Relaxed structures: ScBiO3

In ScBiO3, every Sc atom was replaced by Al or La. Each began in the structure of ScBiO3, and the atoms and the lattice relaxed within its symmetry.

ScBiO3 (C2/m), relaxed in HSE06 (VASP):
{"group": "C2/m", "cell": {"a": 11.08, "b": 3.968, "c": 6.57, "beta": 96.97}, "sites": [["Bi", "4i", 0.1249, 0, 0.3491], ["O", "4i", 0.0526, 0.5, 0.1978], ["O", "4i", 0.1656, 0, 0.0109], ["O", "4i", 0.1842, 0.5, 0.6223], ["Sc", "4i", 0.1339, 0.5, 0.9181]]}

ScBiO3 (C2/m), relaxed in PBEsol (VASP):
{"group": "C2/m", "cell": {"a": 11.16, "b": 3.917, "c": 6.487, "beta": 96.18}, "sites": [["Bi", "4i", 0.1246, 0, 0.3597], ["O", "4i", 0.0478, 0.5, 0.2005], ["O", "4i", 0.1674, 0, 0.0158], ["O", "4i", 0.1824, 0.5, 0.6171], ["Sc", "4i", 0.1338, 0.5, 0.9206]]}

ScBiO3 (C2/m), relaxed in r2SCAN (VASP):
{"group": "C2/m", "cell": {"a": 11.1, "b": 3.972, "c": 6.561, "beta": 96.92}, "sites": [["Bi", "4i", 0.1241, 0, 0.3529], ["O", "4i", 0.0517, 0.5, 0.1989], ["O", "4i", 0.1655, 0, 0.0104], ["O", "4i", 0.1834, 0.5, 0.6201], ["Sc", "4i", 0.134, 0.5, 0.9187]]}

ScBiO3 (C2/m), relaxed in N12 (VASP):
{"group": "C2/m", "cell": {"a": 11.106, "b": 3.905, "c": 6.515, "beta": 96.5}, "sites": [["Bi", "4i", 0.1252, 0, 0.3551], ["O", "4i", 0.0491, 0.5, 0.198], ["O", "4i", 0.1673, 0, 0.0138], ["O", "4i", 0.1822, 0.5, 0.6208], ["Sc", "4i", 0.1338, 0.5, 0.9197]]}

ScBiO3 (C2/m), relaxed in WC (SIESTA):
{"group": "C2/m", "cell": {"a": 11.266, "b": 3.907, "c": 6.474, "beta": 95.7}, "sites": [["Bi", "4i", 0.1237, 0, 0.366], ["O", "4i", 0.0448, 0.5, 0.2], ["O", "4i", 0.169, 0, 0.0159], ["O", "4i", 0.1802, 0.5, 0.6147], ["Sc", "4i", 0.1338, 0.5, 0.9225]]}

AlBiO3 (C2/m), relaxed in HSE06 (VASP):
{"group": "C2/m", "cell": {"a": 9.676, "b": 3.89, "c": 6.554, "beta": 98.73}, "sites": [["Al", "4i", 0.1399, 0.5, 0.9247], ["Bi", "4i", 0.1121, 0, 0.3307], ["O", "4i", 0.062, 0.5, 0.1732], ["O", "4i", 0.1616, 0, 0.9766], ["O", "4i", 0.1716, 0.5, 0.6511]]}

AlBiO3 (C2/m), relaxed in PBEsol (VASP):
{"group": "C2/m", "cell": {"a": 9.712, "b": 3.868, "c": 6.513, "beta": 99.14}, "sites": [["Al", "4i", 0.1398, 0.5, 0.9243], ["Bi", "4i", 0.1121, 0, 0.3395], ["O", "4i", 0.0616, 0.5, 0.1749], ["O", "4i", 0.1617, 0, 0.9728], ["O", "4i", 0.1692, 0.5, 0.6445]]}

AlBiO3 (C2/m), relaxed in N12 (VASP):
{"group": "C2/m", "cell": {"a": 9.631, "b": 3.843, "c": 6.539, "beta": 99.07}, "sites": [["Al", "4i", 0.1402, 0.5, 0.9251], ["Bi", "4i", 0.1115, 0, 0.3357], ["O", "4i", 0.0616, 0.5, 0.1723], ["O", "4i", 0.1621, 0, 0.9724], ["O", "4i", 0.17, 0.5, 0.6502]]}

AlBiO3 (C2/m), relaxed in WC (SIESTA):
{"group": "C2/m", "cell": {"a": 9.753, "b": 3.899, "c": 6.504, "beta": 99.54}, "sites": [["Al", "4i", 0.1399, 0.5, 0.9239], ["Bi", "4i", 0.1112, 0, 0.344], ["O", "4i", 0.0619, 0.5, 0.175], ["O", "4i", 0.1616, 0, 0.9697], ["O", "4i", 0.1654, 0.5, 0.6384]]}

LaBiO3 (C2/m), unstable to distortion according to a learned potential, relaxed in PBEsol (VASP):
{"group": "C2/m", "cell": {"a": 12.98, "b": 4.033, "c": 6.891, "beta": 98.32}, "sites": [["Bi", "4i", 0.1408, 0, 0.3609], ["La", "4i", 0.1253, 0.5, 0.901], ["O", "4i", 0.0537, 0.5, 0.2107], ["O", "4i", 0.1765, 0, 0.052], ["O", "4i", 0.1902, 0.5, 0.5881]]}

LaBiO3 (C2/m), unstable to distortion according to a learned potential, relaxed in r2SCAN (VASP):
{"group": "C2/m", "cell": {"a": 12.974, "b": 4.096, "c": 6.945, "beta": 98.84}, "sites": [["Bi", "4i", 0.1404, 0, 0.3561], ["La", "4i", 0.1248, 0.5, 0.8981], ["O", "4i", 0.0567, 0.5, 0.2111], ["O", "4i", 0.1736, 0, 0.0488], ["O", "4i", 0.1925, 0.5, 0.5919]]}

LaBiO3 (C2/m), unstable to distortion according to a learned potential, relaxed in N12 (VASP):
{"group": "C2/m", "cell": {"a": 12.931, "b": 4.054, "c": 6.934, "beta": 98.92}, "sites": [["Bi", "4i", 0.1418, 0, 0.3542], ["La", "4i", 0.1249, 0.5, 0.899], ["O", "4i", 0.056, 0.5, 0.2089], ["O", "4i", 0.1747, 0, 0.0475], ["O", "4i", 0.1905, 0.5, 0.5934]]}

LaBiO3 (C2/m), unstable to distortion according to a learned potential, relaxed in WC (SIESTA):
{"group": "C2/m", "cell": {"a": 13.064, "b": 4.025, "c": 6.918, "beta": 97.92}, "sites": [["Bi", "4i", 0.1398, 0, 0.365], ["La", "4i", 0.126, 0.5, 0.9025], ["O", "4i", 0.0522, 0.5, 0.2104], ["O", "4i", 0.1789, 0, 0.053], ["O", "4i", 0.1876, 0.5, 0.5844]]}

AlBiO3 (C2/m), held on the lattice of ScBiO3, relaxed in HSE06 (VASP):
{"group": "C2/m", "cell": {"a": 11.081, "b": 3.968, "c": 6.57, "beta": 96.97}, "sites": [["Al", "4i", 0.1583, 0.5, 0.9353], ["Bi", "4i", 0.1284, 0, 0.3208], ["O", "4i", 0.0834, 0.5, 0.1682], ["O", "4i", 0.1714, 0, 0.9807], ["O", "4i", 0.1801, 0.5, 0.6655]]}

AlBiO3 (C2/m), held on the lattice of ScBiO3, relaxed in PBEsol (VASP):
{"group": "C2/m", "cell": {"a": 11.16, "b": 3.917, "c": 6.487, "beta": 96.18}, "sites": [["Al", "4i", 0.1551, 0.5, 0.934], ["Bi", "4i", 0.128, 0, 0.3343], ["O", "4i", 0.0756, 0.5, 0.1715], ["O", "4i", 0.173, 0, 0.9812], ["O", "4i", 0.179, 0.5, 0.6565]]}

AlBiO3 (C2/m), held on the lattice of ScBiO3, relaxed in r2SCAN (VASP):
{"group": "C2/m", "cell": {"a": 11.094, "b": 3.974, "c": 6.564, "beta": 96.95}, "sites": [["Al", "4i", 0.1576, 0.5, 0.935], ["Bi", "4i", 0.1276, 0, 0.3252], ["O", "4i", 0.0814, 0.5, 0.1683], ["O", "4i", 0.1719, 0, 0.9796], ["O", "4i", 0.1792, 0.5, 0.6631]]}

AlBiO3 (C2/m), held on the lattice of ScBiO3, relaxed in N12 (VASP):
{"group": "C2/m", "cell": {"a": 11.106, "b": 3.905, "c": 6.516, "beta": 96.5}, "sites": [["Al", "4i", 0.1586, 0.5, 0.9356], ["Bi", "4i", 0.1284, 0, 0.3291], ["O", "4i", 0.0818, 0.5, 0.1686], ["O", "4i", 0.1732, 0, 0.979], ["O", "4i", 0.1796, 0.5, 0.6631]]}

AlBiO3 (C2/m), held on the lattice of ScBiO3, relaxed in WC (SIESTA):
{"group": "C2/m", "cell": {"a": 11.266, "b": 3.907, "c": 6.474, "beta": 95.7}, "sites": [["Al", "4i", 0.149, 0.5, 0.9314], ["Bi", "4i", 0.1272, 0, 0.3427], ["O", "4i", 0.0647, 0.5, 0.1725], ["O", "4i", 0.1746, 0, 0.9832], ["O", "4i", 0.1762, 0.5, 0.6482]]}
